Relaxed structures: Al4C3

In strained Al4C3, one Al atom in 16 (site 1 of 2) was replaced by Zn, Ge or Pb. All runs used one cell of 28 atoms, in which the atoms and the lattice normal to the strained plane relaxed.

Zn substituting for Al (site 1 of 2) in Al4C3 (C2/m), under +1.2% of biaxial strain in the (11-20) plane, 1 in 16, relaxed in PBE (GPAW):
28
Lattice="0 0 -6.6875 -1.3245 5.7276 3.3438 8.6975 0 3.3438" pbc="T T T"
Al 0.773 1.182 -5.005
Al 3.253 0.714 -3.344
C 5.371 1.291 -3.344
Al 0.116 4.026 -3.344
Al 0.773 1.182 -1.683
C 2.671 1.629 -1.675
Al 4.799 2.117 -1.661
C 8.028 2.854 -1.66
C 4.726 4.078 -1.714
Al 2.58 3.621 -1.645
C 0.018 0.004 0
C 8.684 0.011 0
Al 3.198 0.731 0
C 5.369 1.237 0
Al 7.264 1.687 0
Al 0.051 4.025 0
C 1.913 4.471 0
Zn 4.217 5.012 0
Al 2.58 3.621 1.645
C 2.671 1.629 1.675
Al 4.799 2.117 1.661
C 8.028 2.854 1.66
C 4.726 4.078 1.714
Al 6.608 4.56 1.662
Al 7.274 1.681 3.344
C 2.012 4.487 3.344
Al 4.132 4.999 3.344
Al 6.608 4.56 5.026

Ge substituting for Al (site 1 of 2) in Al4C3 (C2/m), under +1.2% of biaxial strain in the (11-20) plane, 1 in 16, relaxed in PBE (GPAW):
28
Lattice="0 0 -6.6841 -1.3245 5.7276 3.342 8.6975 0 3.342" pbc="T T T"
Al 0.741 1.176 -5.013
C 0.025 0.004 -3.342
Al 3.147 0.737 -3.342
C 5.397 1.238 -3.342
Al 0.079 4.035 -3.342
Al 0.741 1.176 -1.671
C 2.66 1.623 -1.667
Al 4.803 2.112 -1.652
C -0.638 2.87 -1.67
Al 2.49 3.576 -1.686
C 4.733 4.11 -1.668
C 0.001 0 0
Al 3.182 0.728 0
C 5.391 1.241 0
Al 7.307 1.693 0
Al 0.085 4.041 0
C 2.013 4.492 0
Ge 4.16 4.991 0
C 2.66 1.623 1.667
Al 4.803 2.112 1.652
C -0.638 2.87 1.67
Al 2.49 3.576 1.686
C 4.733 4.11 1.668
Al 6.668 4.549 1.692
Al 7.32 1.725 3.342
C 1.995 4.493 3.342
Al 4.134 5.008 3.342
Al 6.668 4.549 4.992

Pb substituting for Al (site 1 of 2) in Al4C3 (C2/m), under +1.2% of biaxial strain in the (11-20) plane, 1 in 16, relaxed in PBE (GPAW):
28
Lattice="0 0 -6.8402 -1.3245 5.7276 3.4201 8.6975 0 3.4201" pbc="T T T"
Al 0.727 1.165 -5.143
C 0.047 0.027 -3.42
C 8.687 0 -3.42
Al 3.081 0.735 -3.42
C 5.408 1.43 -3.42
Al 0.056 4.057 -3.42
C 4.809 4.039 -1.869
Al 0.727 1.165 -1.697
C 2.651 1.613 -1.703
Al 4.778 2.096 -1.695
C -0.61 2.868 -1.723
Al 2.417 3.571 -1.728
Al 3.164 0.739 0
C 5.367 1.247 0
Al 7.298 1.687 0
Al 0.075 4.039 0
C 1.946 4.471 0
Pb 4.326 5.009 0
C 2.651 1.613 1.703
Al 4.778 2.096 1.695
C -0.61 2.868 1.723
Al 2.417 3.571 1.728
Al 6.71 4.517 1.801
C 4.809 4.039 1.869
Al 7.339 1.793 3.42
C 1.984 4.492 3.42
Al 4.106 4.993 3.42
Al 6.71 4.517 5.04
